Ba6Sr2CaZn3 (Cmm2)

This crystal was modelled from Ba2SrZn (P4mm) by replacing 33.3% of the Sr by Ca in an ordered pattern.

Method
Structure relaxed by r2SCAN in our DFT code. Relaxed separately: the hybrid HSE06 (our DFT code), PBEsol (our DFT code) and the hybrid HISS+SOC (our DFT code).

Computing times, on virtual CPUs of a shared AMD EPYC server
Method | k-points | One run
r2SCAN (our DFT code) | 5×5×3 | 2.2 min on 1 CPU
PBEsol (our DFT code) | 5×5×3 | 82 s on 1 CPU
r2SCAN+SOC (our DFT code) | 5×5×3 | 2.4 min on 4 CPUs
HISS+SOC (our DFT code) | 5×5×3 | 7.8 min on 16 CPUs
HSE06 (our DFT code) | 5×5×3 | 80 s on 8 CPUs
One run is the wall time to compute the 12-atom cell from scratch, at fixed geometry with those k-points, plus any analysis of its bands, orbitals and charges, which differs between methods.

HSE06 tends to make a metal's bands too wide and its moments too large, so a GGA is often nearer to measurement. HISS+SOC tends to make a metal's bands too wide and its moments too large, so a GGA is often nearer to measurement. HISS is a doubly range-separated hybrid on PBE, with exact exchange only at middle range. The density of states is a broadened average over interpolated bands, and can be 20% or more from the value at the Fermi level itself.

Structure
The crystal is orthorhombic (Cmm2). Its primitive cell in extended XYZ format, in Å:
12
Lattice="4.0539 4.0539 0 -8.1221 4.0682 0 0 0 11.0347" pbc="T T T"
Zn 2.027 2.027 8.902
Zn -2.066 6.12 8.915
Zn -2.002 2.002 8.915
Ca 0 0 7.272
Sr -4.086 4.086 7.187
Sr 0.018 4.036 7.187
Ba 0 0 10.977
Ba -4.066 4.066 10.949
Ba -0.002 4.056 10.949
Ba 2.027 2.027 3.799
Ba -2.051 6.105 3.737
Ba -2.017 2.017 3.737

Stability
At 0 K, r2SCAN finds no imaginary vibration at the zone centre.

Properties
Property | r2SCAN | HSE06 | PBEsol | HISS+SOC
Formation energy (eV/atom) | −0.070 | −0.055 | −0.059 | n/a
Volume per atom (Å³) | 45.44 | 47.09 | 41.31 | 47.47
Bulk modulus (GPa) | n/a | 13 | 14 | n/a
Density of states within 0.4 eV of E_F (states/eV per atom) | 1.12 | 1.00 | 1.17 | 1.00
Shear modulus (GPa) | n/a | 9 | 11 | n/a
Debye temperature from elasticity (K) | n/a | 141 | 152 | n/a

It has no band gap in r2SCAN. It has none in HISS+SOC or HSE06 either. Local-orbital PBEsol in the program SIESTA disagrees on the volume per atom, giving 37.79 Å³.